Si3Ge7 (I-4m2)

Si3Ge7 was modelled from Sn3Ge7 (I-4m2; itself made from Ge by substitution) by replacing Sn by Si.

How was it computed?
VASP relaxed the cell in r2SCAN, with PBE PAW potentials (Si, Ge_d), a 500 eV cutoff, Gaussian smearing of 0.1 eV. That geometry also served for the hybrid HSE06 (VASP). A copy was also relaxed with PBEsol (VASP) and the machine-learned potential PET-OMat-S.

Computing times, on virtual CPUs of a shared Intel Xeon server
Method | k-points | One run
r2SCAN (VASP) | 8×8×8 | 3.4 min on 6 CPUs
PBEsol (VASP) | 8×8×8 | 3.5 min on 2 CPUs
r2SCAN+rVV10 (VASP) | 8×8×8 | 5.8 min on 1 CPU
HSE06 (VASP) | 4×4×4 | 27 min on 16 CPUs
PET-OMat-S | n/a | under 1 s on 1 CPU
One run is the wall time to compute the 10-atom cell from scratch, at fixed geometry with those k-points, plus any analysis of its bands, orbitals and charges, which differs between methods.

Where are the atoms?
The crystal is tetragonal (I-4m2). Its primitive cell in extended XYZ format, in Å:
10
Lattice="0 -3.9584 0 -3.9584 0 0 1.9792 -1.9792 -13.9944" pbc="T T T"
Ge 0 -3.958 -11.132
Ge 0 -1.979 -12.563
Ge 0 0 0
Ge 0 -1.979 -1.432
Ge -1.979 -1.979 -2.862
Ge -1.979 -3.958 -4.298
Ge -1.979 -3.958 -9.697
Si 0 -3.958 -5.673
Si 0 -1.979 -6.997
Si -1.979 -1.979 -8.322

What does the calculation predict?
Property | Method and value
Band gap (eV) | r2SCAN gives 0.56, HSE06 gives 0.93, PBEsol gives 0.27
Formation energy (eV/atom) | r2SCAN gives 0.010, PBEsol gives 0.009, PET-OMat-S gives 0.014
Volume per atom (Å³) | r2SCAN gives 21.93, PBEsol gives 21.88, PET-OMat-S gives 22.73
Bulk modulus (GPa) | PET-OMat-S gives 65
Harmonic-mean electron mass (m_e) | r2SCAN gives 0.280
Harmonic-mean hole mass (m_e) | r2SCAN gives 0.13

In r2SCAN the gap is direct; the valence edge is mainly Ge p.

What is known of its stability?
At 0 K, PET-OMat-S finds no imaginary vibration in a supercell of 40 atoms.